Cubic MnFeAgGe from first principles

MnFeAgGe was modelled from MnCoAgGe (F-43m; itself made from MnPd2Ge by substitution) by replacing Co by Fe.

The geometry is from PBEsol (Quantum ESPRESSO, 50 Ry cutoff) under symmetry constraints. Single-point runs followed with all-electron LDA (FLEUR). Values from the machine-learned potential PET-OMat-S and AM05 (VASP) follow a separate relaxation.

Computing times, on virtual CPUs of a shared server
Method | k-points | One run
PBEsol (Quantum ESPRESSO) | 11×11×11 | 2.8 min on 2 CPUs
AM05 (VASP) | 11×11×11 | not given
LDA (FLEUR) | 11×11×11 | not given
PET-OMat-S | n/a | under 1 s on 1 CPU
One run is the wall time to compute the 4-atom cell from scratch, at fixed geometry with those k-points, plus any analysis of its bands, orbitals and charges, which differs between methods.

A machine-learned potential finds that this structure, once disturbed, distorts and gains at least 105 meV per atom. The density of states is a broadened average over interpolated bands, and can be 20% or more from the value at the Fermi level itself. The formation energy's elemental references include antiferromagnetic fcc Mn. The Fermi velocity is from interpolated bands, which at times puts it 10 to 20% too low. Bulk MnFeAgGe was computed with parallel spins. At its relaxed geometry under PBEsol, one antiparallel start ends about 20 meV per magnetic atom higher, and no other order was tried.

Property | PBEsol | PET-OMat-S | AM05 | LDA
Formation energy (eV/atom) | 0.277 | 0.265 | 0.263 | n/a
Spin moment per atom (μB) | 1.30 | n/a | 1.27 | 1.18
Volume per atom (Å³) | 13.65 | 14.48 | 13.55 | n/a
Density of states at E_F (states/eV per atom) | 0.59 | n/a | 0.65 | 0.81
Mean Fermi velocity (10⁵ m/s) | 4.4 | n/a | 4.1 | 3.5

It has no band gap in PBEsol, and the states at the Fermi level are mainly Fe d and Mn d.

At 0 K, PET-OMat-S finds almost no stiffness against one strain. In PBEsol it is unstable against its elements.

The crystal is cubic (F-43m). Its primitive cell in POSCAR format:
MnFeAgGe
1.0
0 3.011 3.011
3.011 0 3.011
3.011 3.011 0
Mn Fe Ge Ag
1 1 1 1
Direct
0.5 0.5 0.5
0.25 0.25 0.25
0 0 0
0.75 0.75 0.75